Relaxed structures: In3Ga2As5

One point defect at a time was put into In3Ga2As5: In-on-As antisite (site 5 of 5); In vacancy (site 2 of 3); Ga-on-In antisite (site 2 of 3). The perfect cell has 30 atoms. Its lattice was held, and the atoms relaxed.

A neutral In-on-As antisite (site 5 of 5) in In3Ga2As5 (Cm), 30-atom cell, relaxed in r2SCAN (VASP):
30
Lattice="-6.2958 -3.6349 0 6.2958 -3.6349 0 2.0986 1.2116 17.1773" pbc="T T T"
As -6.27 -3.62 0.07
As -2.09 -3.643 0.083
As 2.096 -3.623 0.083
Ga 0.1 0.057 2.53
Ga -2.086 -3.742 2.55
Ga 2.013 -3.57 2.55
In -2.091 -1.207 3.22
As 0.008 -4.85 3.261
As 2.1 -1.203 3.261
In -0.01 -4.854 5.901
In 2.087 -1.217 5.901
In -2.119 -1.224 6.057
As -4.239 -2.447 6.909
As 0.011 -2.443 6.897
As 4.186 -2.403 6.897
In -4.209 -2.43 9.537
In 0.007 -2.432 9.529
In 4.193 -2.413 9.529
As -2.1 -3.627 10.471
As 2.105 -3.64 10.471
As -0.014 -0.008 10.465
Ga -2.099 -3.636 12.926
Ga 2.098 -3.635 12.926
Ga -0.002 -0.001 12.917
As -0.001 -4.85 13.649
As -2.095 -1.209 13.648
As 2.095 -1.211 13.649
In 0.008 -4.854 16.296
In -2.073 -1.197 16.292
In 2.096 -1.201 16.296

A neutral In-on-As antisite (site 5 of 5) in In3Ga2As5 (Cm), 30-atom cell, relaxed in PBEsol (VASP):
30
Lattice="-6.2816 -3.6267 0 6.2816 -3.6267 0 2.0939 1.2089 17.1329" pbc="T T T"
As -6.261 -3.615 0.074
As -2.088 -3.636 0.086
As 2.088 -3.617 0.086
Ga 0.097 0.056 2.531
Ga -2.079 -3.731 2.55
Ga 2.011 -3.562 2.55
In -2.086 -1.204 3.208
As 0.01 -4.838 3.254
As 2.097 -1.199 3.254
In -0.011 -4.843 5.887
In 2.082 -1.215 5.887
In -2.115 -1.221 6.025
As -4.227 -2.441 6.887
As 0.009 -2.436 6.876
As 4.176 -2.401 6.876
In -4.198 -2.424 9.509
In 0.009 -2.426 9.501
In 4.185 -2.406 9.501
As -2.094 -3.617 10.443
As 2.103 -3.631 10.443
As -0.013 -0.008 10.436
Ga -2.093 -3.627 12.899
Ga 2.094 -3.626 12.899
Ga 0 0 12.888
As -0.001 -4.838 13.613
As -2.089 -1.206 13.614
As 2.091 -1.208 13.613
In 0.004 -4.845 16.252
In -2.071 -1.196 16.251
In 2.088 -1.2 16.252

A neutral In vacancy (site 2 of 3) in In3Ga2As5 (Cm), 30-atom cell, relaxed in r2SCAN (VASP):
29
Lattice="-6.2958 -3.6349 0 6.2958 -3.6349 0 2.0986 1.2116 17.1773" pbc="T T T"
As -2.097 -3.638 0.083
As 2.097 -3.632 0.083
As -0.006 -0.003 0.067
Ga -2.096 -3.635 2.559
Ga 2.1 -3.632 2.559
Ga 0.003 0.002 2.551
As 0.009 -4.851 3.325
As -2.103 -1.214 3.325
As 2.099 -1.202 3.325
In 0.092 -4.901 6.016
In -2.185 -1.262 6.018
In 2.098 -1.105 6.016
As 0.001 -2.426 6.918
As 4.195 -2.421 6.918
As -4.196 -2.422 7.23
In 0.003 -2.43 9.6
In 4.193 -2.417 9.6
As 2.103 -3.961 10.347
As -2.379 -3.468 10.347
As 0.262 0.152 10.35
Ga 2.101 -3.656 12.796
Ga -2.115 -3.623 12.796
Ga 0.019 0.011 12.802
As -0.007 -4.841 13.605
As -2.091 -1.207 13.612
As 2.1 -1.221 13.605
In -0.007 -4.843 16.266
In -2.093 -1.208 16.277
In 2.098 -1.219 16.266

A neutral In vacancy (site 2 of 3) in In3Ga2As5 (Cm), 30-atom cell, relaxed in PBEsol (VASP):
29
Lattice="-6.2816 -3.6267 0 6.2816 -3.6267 0 2.0939 1.2089 17.1329" pbc="T T T"
As -2.09 -3.63 0.085
As 2.093 -3.622 0.085
As -0.007 -0.004 0.06
Ga 0.002 0.001 2.55
Ga -2.093 -3.626 2.567
Ga 2.095 -3.626 2.567
As 0.01 -4.843 3.337
As -2.101 -1.213 3.337
As 2.092 -1.197 3.337
In 0.112 -4.906 6.027
In -2.204 -1.273 6.028
In 2.089 -1.077 6.027
As -0.002 -2.424 6.911
As 4.181 -2.417 6.911
As -4.188 -2.418 7.336
In 0.004 -2.423 9.587
In 4.185 -2.412 9.587
As 2.1 -4.014 10.276
As -2.426 -3.427 10.276
As 0.317 0.183 10.28
Ga 2.099 -3.652 12.732
Ga -2.113 -3.61 12.732
Ga 0.026 0.015 12.741
As -0.009 -4.827 13.546
As 2.097 -1.221 13.546
As -2.08 -1.201 13.555
In -0.009 -4.83 16.206
In -2.084 -1.203 16.223
In 2.094 -1.219 16.206

A neutral Ga-on-In antisite (site 2 of 3) in In3Ga2As5 (Cm), 30-atom cell, relaxed in r2SCAN (VASP):
30
Lattice="-6.2958 -3.6349 0 6.2958 -3.6349 0 2.0986 1.2116 17.1773" pbc="T T T"
As -2.093 -3.636 0.091
As 2.1 -3.63 0.091
As -0.002 -0.001 0.078
Ga -2.095 -3.638 2.549
Ga 2.098 -3.631 2.549
Ga -0.003 -0.002 2.542
As 0.01 -4.853 3.312
As -2.108 -1.217 3.312
As 2.098 -1.2 3.312
In 0.029 -4.864 5.972
In -2.127 -1.228 5.972
In 2.098 -1.178 5.972
As 0 -2.424 6.884
As 4.196 -2.423 6.884
As -4.197 -2.423 7.055
Ga -4.196 -2.423 9.549
In 0.002 -2.423 9.512
In 4.199 -2.422 9.512
As 2.101 -3.746 10.406
As -2.194 -3.577 10.406
As 0.098 0.057 10.406
Ga 2.096 -3.661 12.87
Ga -2.122 -3.624 12.87
Ga 0.016 0.009 12.87
As -0.015 -4.841 13.635
As -2.089 -1.206 13.642
As 2.096 -1.227 13.635
In -0.003 -4.843 16.293
In -2.092 -1.208 16.304
In 2.101 -1.216 16.293

A neutral Ga-on-In antisite (site 2 of 3) in In3Ga2As5 (Cm), 30-atom cell, relaxed in PBEsol (VASP):
30
Lattice="-6.2816 -3.6267 0 6.2816 -3.6267 0 2.0939 1.2089 17.1329" pbc="T T T"
As -2.09 -3.629 0.092
As 2.094 -3.622 0.092
As -0.004 -0.002 0.075
Ga -2.091 -3.629 2.549
Ga 2.093 -3.623 2.549
Ga -0.004 -0.002 2.537
As 0.009 -4.843 3.302
As -2.102 -1.214 3.303
As 2.092 -1.198 3.302
In 0.028 -4.854 5.949
In 2.092 -1.175 5.949
In -2.122 -1.225 5.95
As 0 -2.42 6.868
As 4.186 -2.417 6.868
As -4.187 -2.418 7.031
Ga -4.187 -2.417 9.518
In 0.001 -2.418 9.489
In 4.188 -2.417 9.489
As 2.095 -3.737 10.381
As -2.189 -3.57 10.381
As 0.096 0.056 10.38
Ga 2.095 -3.651 12.844
Ga -2.114 -3.614 12.844
Ga 0.018 0.01 12.844
As -0.013 -4.828 13.6
As -2.081 -1.202 13.608
As 2.094 -1.224 13.6
In -0.005 -4.832 16.245
In 2.094 -1.215 16.245
In -2.088 -1.205 16.258
